Relaxed structures: WMoS2Se2

In a sheet of WMoS2Se2, every Mo atom was replaced by Nb, Sn or Ta. Each began in the structure of WMoS2Se2, and the atoms and the in-plane lattice relaxed within its symmetry.

A sheet of WNbS2Se2, relaxed in PBE (GPAW):
6
Lattice="5.7853 0 0 0 3.333 0 0 0 16.4037" pbc="T T F"
Se 0.998 1.667 6.509
S 3.822 0 6.668
Nb 5.755 0 8.202
W 2.923 1.667 8.202
S 3.822 0 9.736
Se 0.998 1.667 9.894

A sheet of WSnS2Se2, relaxed in PBE (GPAW):
6
Lattice="6.6474 0 0 0 3.3302 0 0 0 16.4105" pbc="T T F"
Se 1.421 1.665 6.517
S 4.213 0 6.679
Sn 6.477 0 8.205
W 3.304 1.665 8.205
S 4.213 0 9.732
Se 1.421 1.665 9.894

A sheet of WTaS2Se2, relaxed in PBE (GPAW):
6
Lattice="5.7893 0 0 0 3.3384 0 0 0 16.4037" pbc="T T F"
Se 0.999 1.669 6.521
S 3.826 0 6.655
Ta 5.738 0 8.202
W 2.945 1.669 8.202
S 3.826 0 9.748
Se 0.999 1.669 9.883
